Relaxed structures: NdFeO3

In NdFeO3 at 20 GPa, every Nd atom was replaced by La or Gd. Each began in the structure of NdFeO3, and the atoms and the lattice relaxed at 20 GPa within its symmetry.

LaFeO3 (Pm-3m), at 20 GPa, spin-polarized, relaxed in PBEsol (VASP):
{"group": "Pm-3m", "cell": {"a": 3.702}, "sites": [["Fe", "1b", 0.5, 0.5, 0.5], ["La", "1a", 0, 0, 0], ["O", "3c", 0, 0.5, 0.5]]}

GdFeO3 (Pm-3m), at 20 GPa, spin-polarized, relaxed in PBEsol (VASP):
{"group": "Pm-3m", "cell": {"a": 3.644}, "sites": [["Fe", "1b", 0.5, 0.5, 0.5], ["Gd", "1a", 0, 0, 0], ["O", "3c", 0, 0.5, 0.5]]}
